BaMgS2O7 (Ama2)

BaMgS2O7 was derived from BaMgTe2O7 (Ama2) by replacing Te by S.

VASP relaxed the cell in r2SCAN, with PBE PAW potentials (O, Mg, S, Ba_sv_GW), a 520 eV cutoff, Gaussian smearing of 0.02 eV. That geometry also served for the hybrid HSE06@PBE (GPAW). A copy was also relaxed with PBE (Quantum ESPRESSO).

Computing times, on virtual CPUs of a shared server
Method | k-points | One run
r2SCAN (VASP) | 4×3×3 | not given
r2SCAN (GPAW) | 4×3×3 | 21 min on 8 CPUs
PBE (Quantum ESPRESSO) | 4×3×3 | not given
HSE06@PBE (GPAW) | 2×2×2 | 3.2 min on 6 CPUs
One run is the wall time to compute the 22-atom cell from scratch, at fixed geometry with those k-points, plus any analysis of its bands, orbitals and charges, which differs between methods.

An atom moved by 1.0 Å as the cell relaxed, so its bonds may not be those that it was built with. The cell's proportions changed by 23% as it relaxed. A machine-learned potential finds that this structure, once disturbed, distorts and gains at least 278 meV per atom. The formation energy's elemental references include the S8 molecule.

Band gap (eV): r2SCAN gives 0.86, HSE06@PBE gives 2.14, PBE gives 0.52
Formation energy (eV/atom): r2SCAN gives −1.935, PBE gives −1.695
Volume per atom (Å³): r2SCAN gives 12.62, PBE gives 13.37

In r2SCAN the gap is nearly direct; the valence edge is mainly O p; the conduction edge is mainly O p and S p.

At 0 K, the machine-learned potential SevenNet-0+D3(BJ) finds it unstable, with imaginary vibration at the zone centre (down to 476i cm⁻¹).

{"space_group": "Ama2 (No. 40)", "abc_angstrom": [5.276, 13.4, 7.856], "angles": [90, 90, 90], "sites": [["O", "4a", 0, 0, 0.9802], ["O", "4b", 0.25, 0.0062, 0.683], ["O", "4b", 0.25, 0.1896, 0.1983], ["O", "8c", 0.0185, 0.1568, 0.4561], ["O", "8c", 0.0365, 0.1481, 0.8165], ["Mg", "4b", 0.25, 0.3569, 0.1401], ["S", "4b", 0.25, 0.1207, 0.3581], ["S", "4b", 0.25, 0.0724, 0.8299], ["Ba", "4b", 0.75, 0.1656, 0.1146]]}